Computed properties of Nb3Si5As (C2)

Nb3Si5As was modelled from TaGe2 (P6222) by replacing 16.7% of the Ge by As in an ordered pattern, then replacing Ta by Nb, then replacing Ge by Si.

Our DFT code relaxed the cell in r2SCAN, with our DFT code's soft PAW datasets, plane waves to 500 eV, Gaussian smearing of 0.1 eV. A copy was also relaxed with the hybrid HSE06 (our DFT code), PBEsol (our DFT code) and the machine-learned potential PET-OMat-S.

Computing times, on virtual CPUs of a shared AMD EPYC server
Method | k-points | One run
r2SCAN (our DFT code) | 7×7×5 | 76 s on 1 CPU
PBEsol (our DFT code) | 7×7×5 | 46 s on 1 CPU
r2SCAN+SOC (our DFT code) | 7×7×5 | 91 s on 2 CPUs
MS1 (VASP) | 7×7×5 | not given
HISS (our DFT code) | 7×7×5 | 90 s on 4 CPUs
HSE06 (our DFT code) | 7×7×5 | 92 s on 4 CPUs
PET-OMat-S | n/a | under 1 s on 1 CPU
One run is the wall time to compute the 9-atom cell from scratch, at fixed geometry with those k-points, plus any analysis of its bands, orbitals and charges, which differs between methods.

HSE06 tends to make a metal's bands too wide and its moments too large, so a GGA is often nearer to measurement. The density of states is a broadened average over interpolated bands, and can be 20% or more from the value at the Fermi level itself.

Property | r2SCAN | HSE06 | PBEsol | PET-OMat-S
Formation energy (eV/atom) | −0.490 | −0.583 | −0.612 | −0.479
Volume per atom (Å³) | 14.83 | 14.66 | 14.62 | 15.10
Bulk modulus (GPa) | n/a | 186 | 181 | 166
Density of states at E_F (states/eV per atom) | 0.28 | 0.21 | 0.32 | n/a
Shear modulus (GPa) | n/a | 153 | 142 | 118
Debye temperature from elasticity (K) | n/a | 664 | 640 | 589
Highest phonon at Γ (cm⁻¹) | 397 | 409 | 398 | 380

It has no band gap in r2SCAN, and the states at the Fermi level are mainly Nb d. It has none in HISS or HSE06 either.

At 0 K, r2SCAN finds no imaginary vibration at the zone centre.

data_Nb3Si5As
_symmetry_space_group_name_H-M 'C2'
_symmetry_Int_Tables_number 5
_cell_length_a 4.828
_cell_length_b 8.366
_cell_length_c 6.607
_cell_angle_alpha 90
_cell_angle_beta 90.2
_cell_angle_gamma 90
loop_
_atom_site_label
_atom_site_fract_x
_atom_site_fract_y
_atom_site_fract_z
As1 0 0.16 0
Si1 0.2486 0.0775 0.6579
Si2 0.2605 0.4195 0.6662
Si3 0 0.8422 0
Nb1 0 0.502 0
Nb2 0.251 0.2509 0.3319